Computed properties of Ga7AlTe3Se5 (P3m1)

The starting structure is that of GaSe (P6_3mc), with 3/8 of the Se replaced by Te and 1/8 of the Ga replaced by Al in one ordered arrangement.

How was it computed?
We optimised the atoms and lattice with plane-wave r2SCAN+D3(BJ) in our DFT code, keeping the symmetry. For comparison we relaxed it with rVV10 (our DFT code), the machine-learned potential MACE-MPA-0+D3(BJ) and BEEF-vdW (VASP).

Computing times, on virtual CPUs of a shared AMD EPYC server
Method | k-points | One run
r2SCAN+D3(BJ) (our DFT code) | 7×7×1 | 1.9 min on 1 CPU
r2SCAN+D3(BJ) (GPAW) | 7×7×1 | not given
rVV10 (our DFT code) | 7×7×1 | 73 s on 1 CPU
BEEF-vdW (VASP) | 7×7×1 | not given
r2SCAN+D3(BJ)-ATM (our DFT code) | 7×7×1 | 54 s on 1 CPU
DD-r2SCANH (our DFT code) | 4×4×1 | 2.4 min on 2 CPUs
HSE06+D3(BJ) (our DFT code) | 3×3×1 | 68 s on 2 CPUs
HSE06+D3(BJ) (VASP) | 3×3×1 | not given
MACE-MPA-0+D3(BJ) | n/a | under 1 s on 1 CPU
One run is the wall time to compute the 16-atom cell from scratch, at fixed geometry with those k-points, plus any analysis of its bands, orbitals and charges, which differs between methods. One run of DD-r2SCANH (our DFT code) leaves out the run for its permittivity. Semilocal runs correct the energies, forces and stresses of HSE06+D3(BJ) (our DFT code) and HSE06+D3(BJ) (VASP) for a coarse k-mesh, and a single run's time leaves them out.

BEEF-vdW is a GGA with nonlocal correlation for dispersion forces, fitted with surface chemistry in mind.

Where are the atoms?
The crystal is trigonal (P3m1). Its primitive cell in extended XYZ format, in Å:
16
Lattice="3.8784 0 0 -1.9392 -3.3588 0 0 0 -32.8641" pbc="T T T"
Al 0 0 -1.252
Ga 1.939 -1.12 -25.751
Ga 0 0 -15.013
Ga 0 -2.239 -9.569
Ga 0 0 -31.633
Ga 1.939 -1.12 -23.327
Ga 0 -2.239 -7.144
Ga 0 0 -17.437
Se 0 0 -10.663
Se 0 -2.239 -2.314
Se 0 -2.239 -30.52
Se 0 0 -22.223
Se 1.939 -1.12 -13.911
Te 0 0 -27.087
Te 0 0 -5.801
Te 1.939 -1.12 -18.775

What does the calculation predict?
Property | Method and value
Formation energy (eV/atom) | r2SCAN+D3(BJ) gives −0.571, rVV10 gives −0.469, MACE-MPA-0+D3(BJ) gives −0.490, BEEF-vdW gives −0.509
Bulk modulus (GPa) | rVV10 gives 29, MACE-MPA-0+D3(BJ) gives 34, BEEF-vdW gives 19
Shear modulus (GPa) | rVV10 gives 16, MACE-MPA-0+D3(BJ) gives 19, BEEF-vdW gives 11

What is known of its stability?
At 0 K, rVV10 finds no imaginary vibration at the zone centre.